Relaxed structures: Sn2Si4CGe5

One point defect at a time was put into Sn2Si4CGe5: Si vacancy (next to 4 Ge); O interstitial. The perfect cell has 24 atoms. Its lattice was held, and the atoms relaxed.

Sn2Si4CGe5 (R3), relaxed in PBEsol:
{"group": "R3", "cell": {"a": 6.69, "c": 19.463}, "sites": [["C", "3a", 0, 0, 0.1777], ["Ge", "3a", 0, 0, 0.5131], ["Ge", "3a", 0, 0, 0.8258], ["Ge", "9b", 0.0052, 0.344, 0.3263], ["Si", "3a", 0, 0, 0.7005], ["Si", "9b", 0.054, 0.3772, 0.871], ["Sn", "3a", 0, 0, 0.0592], ["Sn", "3a", 0, 0, 0.3818]]}

A neutral Si vacancy (next to 4 Ge) in Sn2Si4CGe5 (R3), 24-atom cell, relaxed in r2SCAN:
23
Lattice="-6.7173 0 0 -3.3586 5.8173 0 3.3586 1.9391 -12.9939" pbc="T T T"
Sn -3.359 5.817 -12.237
Sn -3.359 1.939 -11.921
Ge 0 3.878 -9.988
Ge -3.359 5.817 -9.627
C -3.359 1.939 -9.543
Si -1.432 1.987 -9.061
Si -4.363 3.584 -9.061
Si -0.922 6.064 -9.061
Ge -1.022 1.887 -6.661
Ge -4.482 3.989 -6.661
Ge -1.213 5.759 -6.661
Sn -3.359 1.939 -5.662
Si -3.359 5.817 -5.719
Sn -6.717 3.878 -5.314
Ge -3.359 5.817 -3.236
Ge -3.359 1.939 -3.112
C -6.717 3.878 -2.967
Si -0.973 2.214 -2.422
Si -4.79 3.867 -2.422
Si -7.672 5.553 -2.422
Ge -4.201 0.497 -0.03
Ge -1.689 1.931 -0.03
Ge -4.186 3.389 -0.03

A neutral Si vacancy (next to 4 Ge) in Sn2Si4CGe5 (R3), 24-atom cell, relaxed in PBEsol:
23
Lattice="-6.6903 0 0 -3.3451 5.7939 0 3.3451 1.9313 -12.9753" pbc="T T T"
Sn -3.345 5.794 -12.221
Sn -3.345 1.931 -11.887
Ge 0 3.863 -10.088
Ge -3.345 5.794 -9.592
C -3.345 1.931 -9.535
Si -1.429 2 -9.079
Si -4.363 3.556 -9.079
Si -0.898 6.032 -9.079
Ge -1.004 1.893 -6.675
Ge -4.483 3.977 -6.675
Ge -1.203 5.717 -6.675
Si -3.345 5.794 -5.704
Sn -3.345 1.931 -5.646
Sn -6.69 3.863 -5.264
Ge -3.345 5.794 -3.221
Ge -3.345 1.931 -3.081
C -6.69 3.863 -2.937
Si -0.958 2.21 -2.397
Si -4.78 3.859 -2.397
Si -7.643 5.519 -2.397
Ge -4.18 0.532 -0.009
Ge -1.716 1.908 -0.009
Ge -4.139 3.354 -0.009

A neutral O interstitial in Sn2Si4CGe5 (R3), 24-atom cell, relaxed in r2SCAN:
25
Lattice="-6.7173 0 0 -3.3586 5.8173 0 3.3586 1.9391 -12.9939" pbc="T T T"
Si 0.067 4.05 -12.453
Sn -3.337 5.906 -12.061
Sn -3.366 2.037 -11.853
Ge 0.201 4.233 -10.043
O -1.131 3.042 -9.802
C -3.542 1.894 -9.51
Ge -3.45 5.744 -9.518
Si -1.683 1.792 -8.957
Si -4.385 3.569 -8.988
Si -1.06 6.094 -9.01
Ge -1.139 1.898 -6.628
Ge -4.524 3.95 -6.62
Ge -1.256 5.81 -6.64
Si -3.421 5.831 -5.827
Sn -3.425 1.941 -5.563
Sn -6.788 3.906 -5.402
Ge -3.393 5.886 -3.399
C -6.764 3.961 -3.07
Ge -3.405 2.014 -3.021
Si -0.94 2.268 -2.557
Si -4.849 4.017 -2.545
Si -7.76 5.592 -2.484
Ge -1.118 2.017 -0.195
Ge -4.43 3.982 -0.186
Ge -4.45 0.177 -0.083

A neutral O interstitial in Sn2Si4CGe5 (R3), 24-atom cell, relaxed in PBEsol:
25
Lattice="-6.6903 0 0 -3.3451 5.7939 0 3.3451 1.9313 -12.9753" pbc="T T T"
Si 0.076 4.037 -12.46
Sn -3.323 5.88 -12.006
Sn -3.348 2.025 -11.803
Ge 0.21 4.22 -10.053
O -1.147 3.022 -9.847
C -3.541 1.879 -9.498
Ge -3.448 5.714 -9.455
Si -1.691 1.786 -8.952
Si -4.387 3.531 -8.975
Si -1.054 6.053 -9.004
Ge -1.133 1.912 -6.63
Ge -4.516 3.929 -6.615
Ge -1.236 5.787 -6.636
Si -3.405 5.813 -5.835
Sn -3.405 1.938 -5.523
Sn -6.759 3.896 -5.362
Ge -3.375 5.869 -3.411
C -6.736 3.952 -3.065
Ge -3.384 2.012 -2.972
Si -0.918 2.265 -2.564
Si -4.836 4.018 -2.55
Si -7.733 5.561 -2.485
Ge -1.089 1.997 -0.205
Ge -4.416 3.981 -0.194
Ge -4.437 0.168 -0.09
